Monoclinic Sn2Sc2Se5 from first principles

Sn2Sc2Se5 was modelled from Sn2Sb2Se5 (Cm; itself made from Ge2Sb2Te5 by substitution) by replacing Sb by Sc.

Method
r2SCAN: meta-GGA DFT (VASP), gave the structure
HSE06: hybrid DFT (VASP), at the r2SCAN geometry
PBE: plane-wave DFT (GPAW), relaxed for itself

Computing times, on virtual CPUs of a shared server
Method | k-points | One run
r2SCAN (VASP) | 5×5×4 | not given
r2SCAN (GPAW) | 5×5×4 | 33 min on 8 CPUs
PBE (GPAW) | 5×5×4 | 7.2 min on 6 CPUs
HSE06 (VASP) | 3×3×2 | not given
One run is the wall time to compute the 9-atom cell from scratch, at fixed geometry with those k-points, plus any analysis of its bands, orbitals and charges, which differs between methods.

The HSE06 k-mesh misses a band edge, which was reached by a step of 0.44 eV along the r2SCAN bands.

Properties
Property | r2SCAN | HSE06 | PBE
Band gap (eV) | 0.73 | 1.17 | 0.64
Formation energy (eV/atom) | −1.198 | n/a | −1.066
Volume per atom (Å³) | 26.25 | n/a | 26.54
Harmonic-mean electron mass (m_e) | 0.858 | n/a | n/a
Harmonic-mean hole mass (m_e) | 0.54 | n/a | n/a

In r2SCAN the gap is indirect; the valence edge is mainly Se p, Sn s and Sc d; the conduction edge is mainly Sc d.

Stability
At 0 K, the machine-learned potential PET-OMat-S finds no imaginary vibration in a supercell of 36 atoms.

Structure
The crystal is monoclinic (Cm). Its primitive cell in extended XYZ format, in Å:
9
Lattice="6.2985 -2.866 0.0693 6.2985 2.866 0.0693 -6.1943 0 6.4744" pbc="T T T"
Se 1.211 0 3.821
Se -2.494 0 4.982
Se 12.584 0 0.144
Se 8.934 0 1.646
Se 5.261 0 2.768
Sn -0.017 0 6.537
Sn 2.495 0 1.26
Sc -1.224 0 2.69
Sc 7.699 0 4.01

Sc has 6 Se at 2.62 to 2.94 Å; Sn has 6 Se at 2.80 to 3.18 Å.